Relaxed structures: SnAsTe3

In SnAsTe3, every As atom was replaced by P or Bi. Each began in the structure of SnAsTe3, and the atoms and the lattice relaxed within its symmetry.

SnAsTe3 (P21/m), relaxed in r2SCAN (VASP):
{"group": "P2_1/m", "cell": {"a": 7.557, "b": 4.089, "c": 10.736, "beta": 103.9}, "sites": [["As", "2e", 0.3857, 0.75, 0.8539], ["Sn", "2e", 0.2298, 0.75, 0.4971], ["Te", "2e", 0.0216, 0.25, 0.3238], ["Te", "2e", 0.2712, 0.25, 0.0035], ["Te", "2e", 0.4837, 0.25, 0.6772]]}

SnAsTe3 (P21/m), relaxed in PBEsol (GPAW):
{"group": "P2_1/m", "cell": {"a": 7.283, "b": 4.021, "c": 10.565, "beta": 104.14}, "sites": [["As", "2e", 0.375, 0.75, 0.8541], ["Sn", "2e", 0.2333, 0.75, 0.5025], ["Te", "2e", 0.0259, 0.25, 0.3175], ["Te", "2e", 0.2596, 0.25, 0.0045], ["Te", "2e", 0.4928, 0.25, 0.6833]]}

SnAsTe3 (P21/m), relaxed in rev-vdW-DF2 (VASP):
{"group": "P2_1/m", "cell": {"a": 7.352, "b": 4.076, "c": 10.703, "beta": 103.94}, "sites": [["As", "2e", 0.3754, 0.75, 0.8549], ["Sn", "2e", 0.2325, 0.75, 0.5031], ["Te", "2e", 0.0281, 0.25, 0.317], ["Te", "2e", 0.2578, 0.25, 0.0049], ["Te", "2e", 0.4927, 0.25, 0.6829]]}

SnAsTe3 (P21/m), relaxed in optB88-vdW (SIESTA):
{"group": "P2_1/m", "cell": {"a": 7.566, "b": 4.188, "c": 10.783, "beta": 102.48}, "sites": [["As", "2e", 0.3763, 0.75, 0.8557], ["Sn", "2e", 0.2268, 0.75, 0.4945], ["Te", "2e", 0.027, 0.25, 0.315], ["Te", "2e", 0.2636, 0.25, 0.0095], ["Te", "2e", 0.4786, 0.25, 0.6749]]}

SnPTe3 (P21/m), relaxed in PBEsol (GPAW):
{"group": "P2_1/m", "cell": {"a": 7.312, "b": 3.954, "c": 10.35, "beta": 105.34}, "sites": [["P", "2e", 0.3827, 0.75, 0.8549], ["Sn", "2e", 0.2348, 0.75, 0.5003], ["Te", "2e", 0.0139, 0.25, 0.3127], ["Te", "2e", 0.2726, 0.25, 0.9999], ["Te", "2e", 0.4987, 0.25, 0.6938]]}

SnPTe3 (P21/m), relaxed in rev-vdW-DF2 (VASP):
{"group": "P2_1/m", "cell": {"a": 7.382, "b": 4.007, "c": 10.496, "beta": 105.0}, "sites": [["P", "2e", 0.3849, 0.75, 0.8559], ["Sn", "2e", 0.2337, 0.75, 0.5018], ["Te", "2e", 0.0184, 0.25, 0.313], ["Te", "2e", 0.271, 0.25, 0.001], ["Te", "2e", 0.4993, 0.25, 0.6927]]}

SnBiTe3 (P21/m), relaxed in PBEsol (GPAW):
{"group": "P2_1/m", "cell": {"a": 7.251, "b": 4.234, "c": 11.017, "beta": 100.29}, "sites": [["Bi", "2e", 0.3579, 0.75, 0.8541], ["Sn", "2e", 0.2265, 0.75, 0.4977], ["Te", "2e", 0.0458, 0.25, 0.3256], ["Te", "2e", 0.232, 0.25, 0.0192], ["Te", "2e", 0.466, 0.25, 0.6589]]}

SnBiTe3 (P21/m), relaxed in rev-vdW-DF2 (VASP):
{"group": "P2_1/m", "cell": {"a": 7.341, "b": 4.288, "c": 11.137, "beta": 100.32}, "sites": [["Bi", "2e", 0.3582, 0.75, 0.8542], ["Sn", "2e", 0.2258, 0.75, 0.4973], ["Te", "2e", 0.0457, 0.25, 0.3243], ["Te", "2e", 0.2324, 0.25, 0.0187], ["Te", "2e", 0.4663, 0.25, 0.6592]]}

SnBiTe3 (P21/m), relaxed in optB88-vdW (SIESTA):
{"group": "P2_1/m", "cell": {"a": 7.492, "b": 4.395, "c": 11.238, "beta": 99.55}, "sites": [["Bi", "2e", 0.3601, 0.75, 0.8534], ["Sn", "2e", 0.2228, 0.75, 0.4906], ["Te", "2e", 0.0432, 0.25, 0.3223], ["Te", "2e", 0.2375, 0.25, 0.0187], ["Te", "2e", 0.4586, 0.25, 0.6563]]}

SnPTe3 (P21/m), held on the lattice of SnAsTe3, relaxed in r2SCAN (VASP):
{"group": "P2_1/m", "cell": {"a": 7.556, "b": 4.089, "c": 10.735, "beta": 103.87}, "sites": [["P", "2e", 0.3964, 0.75, 0.8573], ["Sn", "2e", 0.2326, 0.75, 0.5002], ["Te", "2e", 0.0242, 0.25, 0.3276], ["Te", "2e", 0.285, 0.25, 0.0025], ["Te", "2e", 0.4848, 0.25, 0.6868]]}

SnPTe3 (P21/m), held on the lattice of SnAsTe3, relaxed in PBEsol (GPAW):
{"group": "P2_1/m", "cell": {"a": 7.281, "b": 4.021, "c": 10.565, "beta": 104.15}, "sites": [["P", "2e", 0.3837, 0.75, 0.856], ["Sn", "2e", 0.236, 0.75, 0.5006], ["Te", "2e", 0.0201, 0.25, 0.3192], ["Te", "2e", 0.2763, 0.25, 0.0017], ["Te", "2e", 0.4925, 0.25, 0.6928]]}

SnPTe3 (P21/m), held on the lattice of SnAsTe3, relaxed in rev-vdW-DF2 (VASP):
{"group": "P2_1/m", "cell": {"a": 7.352, "b": 4.076, "c": 10.702, "beta": 103.94}, "sites": [["P", "2e", 0.3866, 0.75, 0.857], ["Sn", "2e", 0.235, 0.75, 0.5024], ["Te", "2e", 0.0247, 0.25, 0.3193], ["Te", "2e", 0.2738, 0.25, 0.0023], ["Te", "2e", 0.4945, 0.25, 0.6923]]}
